Computed properties of Hg2ZnSSe2 (Imm2)

This crystal was modelled from Cd2ZnSSe2 (Imm2; itself made from CdSe by substitution) by replacing Cd by Hg.

r2SCAN: meta-GGA DFT (our DFT code), gave the structure
HSE06: hybrid DFT (VASP), at the r2SCAN geometry
PBEsol: plane-wave DFT (our DFT code), relaxed for itself
HISS+SOC: hybrid DFT (our DFT code), relaxed for itself

Computing times, on virtual CPUs of a shared AMD EPYC server
Method | k-points | One run
r2SCAN (our DFT code) | 6×6×6 | 70 s on 1 CPU
PBEsol (our DFT code) | 6×6×6 | 49 s on 1 CPU
r2SCAN+SOC (our DFT code) | 6×6×6 | 61 s on 2 CPUs
HSE06 (VASP) | 3×3×3 | not given
HISS+SOC (our DFT code) | 4×4×4 | 3.9 min on 6 CPUs
One run is the wall time to compute the 6-atom cell from scratch, at fixed geometry with those k-points, plus any analysis of its bands, orbitals and charges, which differs between methods. Semilocal runs correct the energies, forces and stresses of HISS+SOC (our DFT code) for a coarse k-mesh, and a single run's time leaves them out.

The formation energy's elemental references include the S8 molecule. HISS is a doubly range-separated hybrid on PBE, with exact exchange only at middle range.

The crystal is orthorhombic (Imm2). Its primitive cell in JSON:
{"lattice_angstrom": [[-4.1325, 0.0, 0.0], [0.0, 0.0, -5.9496], [2.0663, -6.2974, -2.9748]], "species": ["S", "Zn", "Se", "Se", "Hg", "Hg"], "fractional": [[0.5, 0.2167, 0.0], [0.0, 0.0143, 0.0], [0.8431, 0.9277, 0.6862], [0.1569, 0.6139, 0.3138], [0.3422, 0.6465, 0.6844], [0.6578, 0.3309, 0.3156]]}

Zn has 2 S at 2.39 and 2 Se at 2.45 Å; Hg has 1 S at 2.56 and 3 Se at 2.66 to 2.67 Å.

Property | Method and value
Band gap (eV) | r2SCAN gives 0.08, HSE06 gives 0.64, PBEsol gives 0.00, HISS+SOC gives 0.95
Formation energy (eV/atom) | r2SCAN gives −0.447, PBEsol gives −0.362
Volume per atom (Å³) | r2SCAN gives 25.81, PBEsol gives 25.24, HISS+SOC gives 25.23
Bulk modulus (GPa) | PBEsol gives 58
Harmonic-mean electron mass (m_e) | HISS+SOC gives 0.086
Harmonic-mean hole mass (m_e) | HISS+SOC gives 0.19

The r2SCAN gap is so narrow that the bands may be crossed or inverted.

At 0 K, r2SCAN finds no imaginary vibration at the zone centre.